Crystal record: Ti3Ge (Cmcm)

Ti3Ge was built from Ti3Si (Cmcm) by replacing Si by Ge.

Our DFT code relaxed the cell in r2SCAN, with our DFT code's soft PAW datasets, plane waves to 500 eV, Gaussian smearing of 0.1 eV. A copy was also relaxed with the hybrid HSE06 (our DFT code), PBEsol (our DFT code) and the machine-learned potential PET-OMat-S.

Computing times, on virtual CPUs of a shared Intel Xeon server
Method | k-points | One run
r2SCAN (our DFT code) | 8×8×9 | 2.5 min on 1 CPU
PBEsol (our DFT code) | 8×8×9 | 97 s on 1 CPU
mBEEF (VASP) | 8×8×9 | not given
r2SCAN+rVV10 (our DFT code) | 8×8×9 | 1.7 min on 1 CPU
HSE06 (our DFT code) | 8×8×9 | 3.6 min on 12 CPUs
PET-OMat-S | n/a | under 1 s on 1 CPU
One run is the wall time to compute the 8-atom cell from scratch, at fixed geometry with those k-points, plus any analysis of its bands, orbitals and charges, which differs between methods.

The resistivity is only the part that phonons cause in a perfect, ordered crystal, by the Boltzmann equation with harmonic phonons and no thermal expansion. In tests, half of 74 compounds measured 1.1 to 2 times r2SCAN's value, or 1.2 to 2.1 times PBEsol's, in part from their defects. A quarter measured more, carbides often several times as much, and a few about a third less than was computed. The mean over directions is the inverse of the mean conductivity, and is near a polycrystal's value. HSE06 tends to make a metal's bands too wide and its moments too large, so a GGA is often nearer to measurement. The density of states is a broadened average over interpolated bands, and can be 20% or more from the value at the Fermi level itself.

Orthorhombic, Cmcm (No. 63), with a = 6.089 Å, b = 9.201 Å, c = 4.563 Å
Ge 4c (0, 0.328, 1/4)
Ti 4c (0, 0.130, 3/4), 8g (0.277, 0.097, 1/4)

Property | r2SCAN | HSE06 | PBEsol | PET-OMat-S
Formation energy (eV/atom) | −0.468 | −0.468 | −0.486 | −0.428
Volume per atom (Å³) | 15.98 | 15.86 | 15.53 | 16.09
Resistivity from phonons at 300 K (mean over directions), in μΩ cm | 54.6 | n/a | 60.8 | n/a
Bulk modulus (GPa) | n/a | n/a | 134 | 120
Density of states at E_F (states/eV per atom) | 0.74 | 0.43 | 0.93 | n/a
Shear modulus (GPa) | n/a | n/a | 61 | 49
Debye temperature from elasticity (K) | n/a | n/a | 434 | 393

It has no band gap in r2SCAN, and the states at the Fermi level are mainly Ti d. It has none in HSE06 either.

At 0 K, r2SCAN finds no imaginary vibration in a supercell of 96 atoms.